Relaxed structures: SrMn2Bi2

In SrMn2Bi2 at 0.5 GPa, every Bi atom was replaced by P, As or Sb. Each began in the structure of SrMn2Bi2, and the atoms and the lattice relaxed at 0.5 GPa within its symmetry.

SrMn2Bi2 (I4/mmm), at 0.5 GPa, spin-polarized, relaxed in r2SCAN+rVV10:
{"group": "I4/mmm", "cell": {"a": 4.36, "c": 14.443}, "sites": [["Bi", "4e", 0, 0, 0.3729], ["Mn", "4d", 0, 0.5, 0.25], ["Sr", "2a", 0, 0, 0]]}

SrMn2Bi2 (I4/mmm), at 0.5 GPa, spin-polarized, relaxed in HSE06:
{"group": "I4/mmm", "cell": {"a": 4.443, "c": 14.633}, "sites": [["Bi", "4e", 0, 0, 0.374], ["Mn", "4d", 0, 0.5, 0.25], ["Sr", "2a", 0, 0, 0]]}

SrMn2As2 (I4/mmm), at 0.5 GPa, spin-polarized, relaxed in r2SCAN:
{"group": "I4/mmm", "cell": {"a": 4.073, "c": 13.029}, "sites": [["As", "4e", 0, 0, 0.3655], ["Mn", "4d", 0, 0.5, 0.25], ["Sr", "2a", 0, 0, 0]]}

SrMn2As2 (I4/mmm), at 0.5 GPa, spin-polarized, relaxed in PBEsol:
{"group": "I4/mmm", "cell": {"a": 3.946, "c": 12.366}, "sites": [["As", "4e", 0, 0, 0.3649], ["Mn", "4d", 0, 0.5, 0.25], ["Sr", "2a", 0, 0, 0]]}

SrMn2As2 (I4/mmm), at 0.5 GPa, spin-polarized, relaxed in r2SCAN+rVV10:
{"group": "I4/mmm", "cell": {"a": 4.052, "c": 12.933}, "sites": [["As", "4e", 0, 0, 0.3662], ["Mn", "4d", 0, 0.5, 0.25], ["Sr", "2a", 0, 0, 0]]}

SrMn2As2 (I4/mmm), at 0.5 GPa, spin-polarized, relaxed in HSE06:
{"group": "I4/mmm", "cell": {"a": 4.131, "c": 13.178}, "sites": [["As", "4e", 0, 0, 0.3676], ["Mn", "4d", 0, 0.5, 0.25], ["Sr", "2a", 0, 0, 0]]}

SrMn2Sb2 (I4/mmm), at 0.5 GPa, spin-polarized, relaxed in r2SCAN:
{"group": "I4/mmm", "cell": {"a": 4.317, "c": 14.067}, "sites": [["Mn", "4d", 0, 0.5, 0.25], ["Sb", "4e", 0, 0, 0.3689], ["Sr", "2a", 0, 0, 0]]}

SrMn2Sb2 (I4/mmm), at 0.5 GPa, spin-polarized, relaxed in PBEsol:
{"group": "I4/mmm", "cell": {"a": 4.22, "c": 13.174}, "sites": [["Mn", "4d", 0, 0.5, 0.25], ["Sb", "4e", 0, 0, 0.3692], ["Sr", "2a", 0, 0, 0]]}

SrMn2Sb2 (I4/mmm), at 0.5 GPa, spin-polarized, relaxed in r2SCAN+rVV10:
{"group": "I4/mmm", "cell": {"a": 4.293, "c": 13.949}, "sites": [["Mn", "4d", 0, 0.5, 0.25], ["Sb", "4e", 0, 0, 0.3697], ["Sr", "2a", 0, 0, 0]]}

SrMn2Sb2 (I4/mmm), at 0.5 GPa, spin-polarized, relaxed in HSE06:
{"group": "I4/mmm", "cell": {"a": 4.364, "c": 14.226}, "sites": [["Mn", "4d", 0, 0.5, 0.25], ["Sb", "4e", 0, 0, 0.3709], ["Sr", "2a", 0, 0, 0]]}
